Relaxed structures: Bi2Sb2Se3Te3

In Bi2Sb2Se3Te3, a fraction x of the Te atoms was replaced by S. Every composition used one cell of 10 atoms with 3 of these sites, and the atoms and the lattice relaxed.

Bi2Sb2Se3Te2S (Cm), relaxed in PBE+D3(BJ) (VASP):
{"group": "Cm", "cell": {"a": 19.384, "b": 4.134, "c": 7.166, "beta": 97.15}, "sites": [["Bi", "2a", 0.1018, 0, 0.7064], ["Bi", "2a", 0.3982, 0, 0.8084], ["S", "2a", 0.3223, 0, 0.118], ["Sb", "2a", 0.1006, 0.5, 0.1961], ["Sb", "2a", 0.3916, 0.5, 0.2912], ["Se", "2a", 0.1778, 0, 0.3832], ["Se", "2a", 0.3163, 0.5, 0.5953], ["Se", "2a", 0.4984, 0.5, 0.0013], ["Te", "2a", 0.1985, 0.5, 0.9092], ["Te", "2a", 0.4946, 0, 0.491]]}

Bi2Sb2Se3TeS2 (Cm), relaxed in PBE+D3(BJ) (VASP):
{"group": "Cm", "cell": {"a": 19.184, "b": 4.086, "c": 7.057, "beta": 98.35}, "sites": [["Bi", "2a", 0.0941, 0, 0.6997], ["Bi", "2a", 0.4076, 0, 0.7882], ["S", "2a", 0.004, 0.5, 0.5031], ["S", "2a", 0.1707, 0.5, 0.9099], ["Sb", "2a", 0.1027, 0.5, 0.2013], ["Sb", "2a", 0.4034, 0.5, 0.3053], ["Se", "2a", 0.0026, 0, 0.0065], ["Se", "2a", 0.1827, 0, 0.3946], ["Se", "2a", 0.3203, 0.5, 0.5899], ["Te", "2a", 0.3119, 0, 0.1014]]}

Bi2Sb2Se3S3 (Cm), relaxed in PBE+D3(BJ) (VASP):
{"group": "Cm", "cell": {"a": 18.863, "b": 4.009, "c": 6.963, "beta": 96.68}, "sites": [["Bi", "2a", 0.0951, 0, 0.6936], ["Bi", "2a", 0.4015, 0, 0.7985], ["S", "2a", 0.1745, 0.5, 0.8993], ["S", "2a", 0.3275, 0, 0.1253], ["S", "2a", 0.4987, 0, 0.5046], ["Sb", "2a", 0.1041, 0.5, 0.1927], ["Sb", "2a", 0.399, 0.5, 0.3054], ["Se", "2a", 0.0008, 0, 0.004], ["Se", "2a", 0.1862, 0, 0.3798], ["Se", "2a", 0.3126, 0.5, 0.5968]]}
